Relaxed structures: InAl3O6

In InAl3O6, every In atom was replaced by Sc or Y. Each began in the structure of InAl3O6, and the atoms and the lattice relaxed within its symmetry.

YAl3O6 (R3), held on the lattice of InAl3O6, relaxed in PBE (VASP):
{"group": "R3", "cell": {"a": 5.005, "c": 13.462}, "sites": [["Al", "3a", 0, 0, 0.3456], ["Al", "3a", 0, 0, 0.6509], ["Al", "3a", 0, 0, 0.8554], ["O", "9b", 0.0231, 0.3392, 0.9248], ["O", "9b", 0.0946, 0.7417, 0.4176], ["Y", "3a", 0, 0, 0.1211]]}
